Relaxed structures: ZrIr2Pd

In ZrIr2Pd, one Zr atom in 8 was replaced by Sc, Hf or W. All runs used one cell of 32 atoms, in which the atoms and the lattice relaxed.

ZrIr2Pd (P4/mmm), relaxed in r2SCAN+rVV10:
{"group": "P4/mmm", "cell": {"a": 3.981, "c": 3.901}, "sites": [["Ir", "2e", 0, 0.5, 0.5], ["Pd", "1c", 0.5, 0.5, 0], ["Zr", "1a", 0, 0, 0]]}

ZrIr2Pd (P4/mmm), relaxed in HSE06:
{"group": "P4/mmm", "cell": {"a": 3.985, "c": 3.881}, "sites": [["Ir", "2e", 0, 0.5, 0.5], ["Pd", "1c", 0.5, 0.5, 0], ["Zr", "1a", 0, 0, 0]]}

Sc substituting for Zr in ZrIr2Pd (P4/mmm), 1 in 8, relaxed in r2SCAN:
{"group": "I4/mmm", "cell": {"a": 7.972, "c": 15.661}, "sites": [["Ir", "16n", 0, 0.2496, 0.1251], ["Ir", "16n", 0, 0.2499, 0.3753], ["Pd", "8f", 0.25, 0.25, 0.25], ["Pd", "8h", 0.2489, 0.2489, 0], ["Sc", "2a", 0, 0, 0], ["Zr", "2b", 0, 0, 0.5], ["Zr", "4c", 0, 0.5, 0], ["Zr", "4d", 0, 0.5, 0.25], ["Zr", "4e", 0, 0, 0.2499]]}

Sc substituting for Zr in ZrIr2Pd (P4/mmm), 1 in 8, relaxed in PBEsol:
{"group": "I4/mmm", "cell": {"a": 7.913, "c": 15.603}, "sites": [["Ir", "16n", 0, 0.2496, 0.125], ["Ir", "16n", 0, 0.25, 0.3752], ["Pd", "8f", 0.25, 0.25, 0.25], ["Pd", "8h", 0.249, 0.249, 0], ["Sc", "2a", 0, 0, 0], ["Zr", "2b", 0, 0, 0.5], ["Zr", "4c", 0, 0.5, 0], ["Zr", "4d", 0, 0.5, 0.25], ["Zr", "4e", 0, 0, 0.2499]]}

Sc substituting for Zr in ZrIr2Pd (P4/mmm), 1 in 8, relaxed in r2SCAN+rVV10:
{"group": "I4/mmm", "cell": {"a": 7.945, "c": 15.61}, "sites": [["Ir", "16n", 0, 0.2496, 0.1251], ["Ir", "16n", 0, 0.2499, 0.3752], ["Pd", "8f", 0.25, 0.25, 0.25], ["Pd", "8h", 0.2489, 0.2489, 0], ["Sc", "2a", 0, 0, 0], ["Zr", "2b", 0, 0, 0.5], ["Zr", "4c", 0, 0.5, 0], ["Zr", "4d", 0, 0.5, 0.25], ["Zr", "4e", 0, 0, 0.25]]}

Sc substituting for Zr in ZrIr2Pd (P4/mmm), 1 in 8, relaxed in HSE06:
{"group": "I4/mmm", "cell": {"a": 7.954, "c": 15.535}, "sites": [["Ir", "16n", 0, 0.2499, 0.3752], ["Ir", "16n", 0, 0.2499, 0.1252], ["Pd", "8f", 0.25, 0.25, 0.25], ["Pd", "8h", 0.2491, 0.2491, 0], ["Sc", "2a", 0, 0, 0], ["Zr", "2b", 0, 0, 0.5], ["Zr", "4c", 0, 0.5, 0], ["Zr", "4d", 0, 0.5, 0.25], ["Zr", "4e", 0, 0, 0.2498]]}

Hf substituting for Zr in ZrIr2Pd (P4/mmm), 1 in 8, relaxed in r2SCAN:
{"group": "I4/mmm", "cell": {"a": 7.984, "c": 15.645}, "sites": [["Hf", "2a", 0, 0, 0], ["Ir", "16n", 0, 0.2493, 0.1247], ["Ir", "16n", 0, 0.2501, 0.3751], ["Pd", "8f", 0.25, 0.25, 0.25], ["Pd", "8h", 0.2496, 0.2496, 0], ["Zr", "2b", 0, 0, 0.5], ["Zr", "4c", 0, 0.5, 0], ["Zr", "4d", 0, 0.5, 0.25], ["Zr", "4e", 0, 0, 0.2503]]}

Hf substituting for Zr in ZrIr2Pd (P4/mmm), 1 in 8, relaxed in PBEsol:
{"group": "I4/mmm", "cell": {"a": 7.926, "c": 15.591}, "sites": [["Hf", "2a", 0, 0, 0], ["Ir", "16n", 0, 0.2495, 0.1248], ["Ir", "16n", 0, 0.2501, 0.3751], ["Pd", "8f", 0.25, 0.25, 0.25], ["Pd", "8h", 0.2497, 0.2497, 0], ["Zr", "2b", 0, 0, 0.5], ["Zr", "4c", 0, 0.5, 0], ["Zr", "4d", 0, 0.5, 0.25], ["Zr", "4e", 0, 0, 0.2502]]}

Hf substituting for Zr in ZrIr2Pd (P4/mmm), 1 in 8, relaxed in r2SCAN+rVV10:
{"group": "I4/mmm", "cell": {"a": 7.958, "c": 15.593}, "sites": [["Hf", "2a", 0, 0, 0], ["Ir", "16n", 0, 0.2493, 0.1247], ["Ir", "16n", 0, 0.2501, 0.3751], ["Pd", "8f", 0.25, 0.25, 0.25], ["Pd", "8h", 0.2496, 0.2496, 0], ["Zr", "2b", 0, 0, 0.5], ["Zr", "4c", 0, 0.5, 0], ["Zr", "4d", 0, 0.5, 0.25], ["Zr", "4e", 0, 0, 0.2503]]}

Hf substituting for Zr in ZrIr2Pd (P4/mmm), 1 in 8, relaxed in HSE06:
{"group": "I4/mmm", "cell": {"a": 7.968, "c": 15.52}, "sites": [["Hf", "2a", 0, 0, 0], ["Ir", "16n", 0, 0.2497, 0.1249], ["Ir", "16n", 0, 0.2501, 0.3751], ["Pd", "8f", 0.25, 0.25, 0.25], ["Pd", "8h", 0.2498, 0.2498, 0], ["Zr", "2b", 0, 0, 0.5], ["Zr", "4c", 0, 0.5, 0], ["Zr", "4d", 0, 0.5, 0.25], ["Zr", "4e", 0, 0, 0.2502]]}

W substituting for Zr in ZrIr2Pd (P4/mmm), 1 in 8, relaxed in r2SCAN:
{"group": "I4/mmm", "cell": {"a": 7.977, "c": 15.568}, "sites": [["Ir", "16n", 0, 0.2434, 0.122], ["Ir", "16n", 0, 0.2517, 0.3754], ["Pd", "8f", 0.25, 0.25, 0.25], ["Pd", "8h", 0.247, 0.247, 0], ["W", "2a", 0, 0, 0], ["Zr", "2b", 0, 0, 0.5], ["Zr", "4c", 0, 0.5, 0], ["Zr", "4d", 0, 0.5, 0.25], ["Zr", "4e", 0, 0, 0.2524]]}

W substituting for Zr in ZrIr2Pd (P4/mmm), 1 in 8, relaxed in PBEsol:
{"group": "I4/mmm", "cell": {"a": 7.92, "c": 15.516}, "sites": [["Ir", "16n", 0, 0.2441, 0.1223], ["Ir", "16n", 0, 0.2516, 0.3754], ["Pd", "8f", 0.25, 0.25, 0.25], ["Pd", "8h", 0.2469, 0.2469, 0], ["W", "2a", 0, 0, 0], ["Zr", "2b", 0, 0, 0.5], ["Zr", "4c", 0, 0.5, 0], ["Zr", "4d", 0, 0.5, 0.25], ["Zr", "4e", 0, 0, 0.2521]]}

W substituting for Zr in ZrIr2Pd (P4/mmm), 1 in 8, relaxed in r2SCAN+rVV10:
{"group": "I4/mmm", "cell": {"a": 7.951, "c": 15.52}, "sites": [["Ir", "16n", 0, 0.2437, 0.1221], ["Ir", "16n", 0, 0.2517, 0.3754], ["Pd", "8f", 0.25, 0.25, 0.25], ["Pd", "8h", 0.2469, 0.2469, 0], ["W", "2a", 0, 0, 0], ["Zr", "2b", 0, 0, 0.5], ["Zr", "4c", 0, 0.5, 0], ["Zr", "4d", 0, 0.5, 0.25], ["Zr", "4e", 0, 0, 0.2523]]}

W substituting for Zr in ZrIr2Pd (P4/mmm), 1 in 8, relaxed in HSE06:
{"group": "I4/mmm", "cell": {"a": 7.96, "c": 15.438}, "sites": [["Ir", "16n", 0, 0.2435, 0.122], ["Ir", "16n", 0, 0.2516, 0.3754], ["Pd", "8f", 0.25, 0.25, 0.25], ["Pd", "8h", 0.247, 0.247, 0], ["W", "2a", 0, 0, 0], ["Zr", "2b", 0, 0, 0.5], ["Zr", "4c", 0, 0.5, 0], ["Zr", "4d", 0, 0.5, 0.25], ["Zr", "4e", 0, 0, 0.2523]]}
